Relaxed structures: Zr3CrSe6

In Zr3CrSe6, every Cr atom was replaced by Fe, Mo or W. Each began in the structure of Zr3CrSe6, and the atoms and the lattice relaxed within its symmetry.

Zr3CrSe6 (R-3), spin-polarized, relaxed in PBEsol (VASP):
{"group": "R-3", "cell": {"a": 6.312, "c": 18.355}, "sites": [["Cr", "3a", 0, 0, 0], ["Se", "18f", 0.0001, 0.3321, 0.5915], ["Zr", "3b", 0, 0, 0.5], ["Zr", "6c", 0, 0, 0.1675]]}

Zr3CrSe6 (R-3), spin-polarized, relaxed in N12 (VASP):
{"group": "R-3", "cell": {"a": 6.217, "c": 18.373}, "sites": [["Cr", "3a", 0, 0, 0], ["Se", "18f", 0.0006, 0.3347, 0.0742], ["Zr", "3b", 0, 0, 0.5], ["Zr", "6c", 0, 0, 0.1661]]}

Zr3FeSe6 (R-3), spin-polarized, relaxed in PBEsol (VASP):
{"group": "R-3", "cell": {"a": 6.358, "c": 18.009}, "sites": [["Fe", "3a", 0, 0, 0], ["Se", "18f", 0.0001, 0.3361, 0.0748], ["Zr", "3b", 0, 0, 0.5], ["Zr", "6c", 0, 0, 0.1657]]}

Zr3FeSe6 (R-3), spin-polarized, relaxed in N12 (VASP) (doubtful):
{"group": "R-3", "cell": {"a": 6.179, "c": 17.997}, "sites": [["Fe", "3a", 0, 0, 0], ["Se", "18f", 0.0013, 0.671, 0.0722], ["Zr", "3b", 0, 0, 0.5], ["Zr", "6c", 0, 0, 0.1678]]}

Zr3MoSe6 (R-3), spin-polarized, relaxed in PBEsol (VASP):
{"group": "R-3", "cell": {"a": 6.378, "c": 18.122}, "sites": [["Mo", "3a", 0, 0, 0], ["Se", "18f", 0.0004, 0.3412, 0.9252], ["Zr", "3b", 0, 0, 0.5], ["Zr", "6c", 0, 0, 0.1648]]}

Zr3MoSe6 (R-3), spin-polarized, relaxed in N12 (VASP):
{"group": "R-3", "cell": {"a": 6.272, "c": 18.428}, "sites": [["Mo", "3a", 0, 0, 0], ["Se", "18f", 0.0011, 0.6601, 0.925], ["Zr", "3b", 0, 0, 0.5], ["Zr", "6c", 0, 0, 0.1643]]}

Zr3WSe6 (R-3), relaxed in PBEsol (VASP):
{"group": "R-3", "cell": {"a": 6.388, "c": 17.92}, "sites": [["Se", "18f", 0.0007, 0.3426, 0.9263], ["W", "3a", 0, 0, 0], ["Zr", "3b", 0, 0, 0.5], ["Zr", "6c", 0, 0, 0.1643]]}

Zr3WSe6 (R-3), relaxed in N12 (VASP):
{"group": "R-3", "cell": {"a": 6.265, "c": 18.296}, "sites": [["Se", "18f", 0.0015, 0.6594, 0.9262], ["W", "3a", 0, 0, 0], ["Zr", "3b", 0, 0, 0.5], ["Zr", "6c", 0, 0, 0.1641]]}
